Relaxed structures: Ga4PAs3

The amount of Si in Ga4PAs3 was varied, by putting it in place of one Ga atom (site 2 of 4) in cells of 32, 16 and 8 atoms. In each cell the atoms and the lattice relaxed.

Si substituting for Ga (site 2 of 4) in Ga4PAs3 (Cm), 6.25% Si, relaxed in PBE (VASP):
32
Lattice="5.4789 -1.9765 6.8557 6.7104 6.0403 0.0214 -7.9176 2.0234 6.8724" pbc="T T T"
Ga 3.011 1.993 1.683
As 5.486 6.044 2.122
Ga -0.632 2.017 3.429
Ga 6.086 4.044 3.474
As 1.812 2.045 3.869
As 8.53 4.052 3.876
As 1.837 6.047 3.873
Ga 2.406 0.029 5.172
Ga -4.312 2.005 5.21
Ga 2.421 4.046 5.219
As 4.907 0.034 5.547
As -1.838 2.044 5.588
As 4.882 4.07 5.634
Ga -1.123 0.052 6.867
Ga 5.583 2.053 6.877
Ga -1.117 4.013 6.898
Ga -1.126 8.031 6.882
P 1.238 0.034 7.279
P -5.485 2.031 7.3
P 7.937 2.043 7.319
P 1.239 4.068 7.312
Ga 1.796 2.045 8.5
Ga 8.516 4.063 8.53
Ga 1.805 6.079 8.555
As 4.244 2.059 8.978
As -2.427 4.005 9.042
As 4.283 6.119 9.041
Si -1.839 2.036 10.309
Ga 4.871 4.049 10.335
As 0.548 2.057 10.712
Ga 1.172 4.068 12.092
As 3.643 4.042 12.484

Si substituting for Ga (site 2 of 4) in Ga4PAs3 (Cm), 12.5% Si, relaxed in PBE (VASP):
16
Lattice="6.667 -2.0088 0.0009 -1.204 4.0419 6.8881 -1.2129 -4.023 6.8754" pbc="T T T"
As 5.47 -1.982 2.145
Si 6.028 0.005 3.441
Ga -0.611 -2.017 3.463
As 1.824 -2.009 3.866
Ga 2.379 -4.012 5.214
Ga 2.38 0.004 5.2
As 4.845 -4.021 5.61
As 4.876 0.026 5.585
Ga -1.117 -4.008 6.875
Ga -1.104 -0.011 6.885
P 1.224 -4.02 7.309
P 1.259 0.017 7.323
Ga 1.77 -2.016 8.532
Ga 1.8 2.045 8.551
As 4.244 -2.027 9.039
As 0.534 -1.989 10.739

Si substituting for Ga (site 2 of 4) in Ga4PAs3 (Cm), 25% Si, relaxed in PBE (VASP):
8
Lattice="0 4.1501 0 1.2372 0 -6.7466 -6.5883 -2.0751 0.0381" pbc="T T T"
P -2.896 2.075 -6.264
Ga -2.418 0 -5.12
As 0.058 0 -4.577
Si 0.578 2.075 -3.391
As -3.64 0 -2.922
Ga -3.064 2.075 -1.646
As -0.566 2.075 -1.268
Ga -6.471 2.075 0.021
